Relaxed structures: Y3N2

In Y3N2, every Y atom was replaced by In, La or Hf. Each began in the structure of Y3N2, and the atoms and the lattice relaxed within its symmetry.

Y3N2 (R-3m), relaxed in r2SCAN+D3(BJ) (our DFT code):
{"group": "R-3m", "cell": {"a": 3.473, "c": 26.245}, "sites": [["N", "6c", 0, 0, 0.3889], ["Y", "3a", 0, 0, 0], ["Y", "6c", 0, 0, 0.2298]]}

Y3N2 (R-3m), relaxed in rVV10 (our DFT code):
{"group": "R-3m", "cell": {"a": 3.507, "c": 26.411}, "sites": [["N", "6c", 0, 0, 0.3891], ["Y", "3a", 0, 0, 0], ["Y", "6c", 0, 0, 0.2293]]}

Y3N2 (R-3m), relaxed in HSE06+D3(BJ) (our DFT code):
{"group": "R-3m", "cell": {"a": 3.433, "c": 25.909}, "sites": [["N", "6c", 0, 0, 0.3891], ["Y", "3a", 0, 0, 0], ["Y", "6c", 0, 0, 0.2292]]}

In3N2 (R-3m), relaxed in rVV10 (our DFT code):
{"group": "R-3m", "cell": {"a": 3.448, "c": 23.745}, "sites": [["In", "3a", 0, 0, 0], ["In", "6c", 0, 0, 0.2188], ["N", "6c", 0, 0, 0.3907]]}

In3N2 (R-3m), relaxed in vdW-DF3-opt1 (Quantum ESPRESSO):
{"group": "R-3m", "cell": {"a": 3.378, "c": 23.257}, "sites": [["In", "3a", 0, 0, 0], ["In", "6c", 0, 0, 0.2183], ["N", "6c", 0, 0, 0.3909]]}

In3N2 (R-3m), relaxed in LDA (VASP):
{"group": "R-3m", "cell": {"a": 3.337, "c": 22.959}, "sites": [["In", "3a", 0, 0, 0], ["In", "6c", 0, 0, 0.2179], ["N", "6c", 0, 0, 0.3911]]}

In3N2 (R-3m), relaxed in HSE06+D3(BJ) (our DFT code):
{"group": "R-3m", "cell": {"a": 3.32, "c": 22.919}, "sites": [["In", "3a", 0, 0, 0], ["In", "6c", 0, 0, 0.2177], ["N", "6c", 0, 0, 0.3911]]}

La3N2 (R-3m), relaxed in rVV10 (our DFT code):
{"group": "R-3m", "cell": {"a": 3.731, "c": 29.164}, "sites": [["La", "3a", 0, 0, 0], ["La", "6c", 0, 0, 0.232], ["N", "6c", 0, 0, 0.3905]]}

La3N2 (R-3m), relaxed in vdW-DF3-opt1 (Quantum ESPRESSO):
{"group": "R-3m", "cell": {"a": 3.667, "c": 28.846}, "sites": [["La", "3a", 0, 0, 0], ["La", "6c", 0, 0, 0.2324], ["N", "6c", 0, 0, 0.3904]]}

La3N2 (R-3m), relaxed in LDA (VASP):
{"group": "R-3m", "cell": {"a": 3.613, "c": 28.651}, "sites": [["La", "3a", 0, 0, 0], ["La", "6c", 0, 0, 0.2327], ["N", "6c", 0, 0, 0.3906]]}

La3N2 (R-3m), relaxed in HSE06+D3(BJ) (our DFT code):
{"group": "R-3m", "cell": {"a": 3.624, "c": 28.523}, "sites": [["La", "3a", 0, 0, 0], ["La", "6c", 0, 0, 0.2313], ["N", "6c", 0, 0, 0.3906]]}

Hf3N2 (R-3m), relaxed in r2SCAN+D3(BJ) (our DFT code):
{"group": "R-3m", "cell": {"a": 3.199, "c": 23.24}, "sites": [["Hf", "3a", 0, 0, 0], ["Hf", "6c", 0, 0, 0.2203], ["N", "6c", 0, 0, 0.388]]}

Hf3N2 (R-3m), relaxed in rVV10 (our DFT code):
{"group": "R-3m", "cell": {"a": 3.24, "c": 23.546}, "sites": [["Hf", "3a", 0, 0, 0], ["Hf", "6c", 0, 0, 0.22], ["N", "6c", 0, 0, 0.3882]]}

Hf3N2 (R-3m), relaxed in vdW-DF3-opt1 (Quantum ESPRESSO):
{"group": "R-3m", "cell": {"a": 3.193, "c": 23.158}, "sites": [["Hf", "3a", 0, 0, 0], ["Hf", "6c", 0, 0, 0.2207], ["N", "6c", 0, 0, 0.3887]]}

Hf3N2 (R-3m), relaxed in HSE06+D3(BJ) (our DFT code):
{"group": "R-3m", "cell": {"a": 3.179, "c": 23.096}, "sites": [["Hf", "3a", 0, 0, 0], ["Hf", "6c", 0, 0, 0.2203], ["N", "6c", 0, 0, 0.388]]}

La3N2 (R-3m), held on the lattice of Y3N2, relaxed in r2SCAN+D3(BJ) (our DFT code):
{"group": "R-3m", "cell": {"a": 3.473, "c": 26.248}, "sites": [["La", "3a", 0, 0, 0], ["La", "6c", 0, 0, 0.215], ["N", "6c", 0, 0, 0.3958]]}

La3N2 (R-3m), held on the lattice of Y3N2, relaxed in rVV10 (our DFT code):
{"group": "R-3m", "cell": {"a": 3.508, "c": 26.408}, "sites": [["La", "3a", 0, 0, 0], ["La", "6c", 0, 0, 0.2155], ["N", "6c", 0, 0, 0.3953]]}

La3N2 (R-3m), held on the lattice of Y3N2, relaxed in vdW-DF3-opt1 (Quantum ESPRESSO):
{"group": "R-3m", "cell": {"a": 3.458, "c": 26.167}, "sites": [["La", "3a", 0, 0, 0], ["La", "6c", 0, 0, 0.2154], ["N", "6c", 0, 0, 0.3958]]}

La3N2 (R-3m), held on the lattice of Y3N2, relaxed in LDA (VASP):
{"group": "R-3m", "cell": {"a": 3.422, "c": 25.988}, "sites": [["La", "3a", 0, 0, 0], ["La", "6c", 0, 0, 0.2151], ["N", "6c", 0, 0, 0.3966]]}

La3N2 (R-3m), held on the lattice of Y3N2, relaxed in HSE06+D3(BJ) (our DFT code):
{"group": "R-3m", "cell": {"a": 3.433, "c": 25.907}, "sites": [["La", "3a", 0, 0, 0], ["La", "6c", 0, 0, 0.2145], ["N", "6c", 0, 0, 0.396]]}
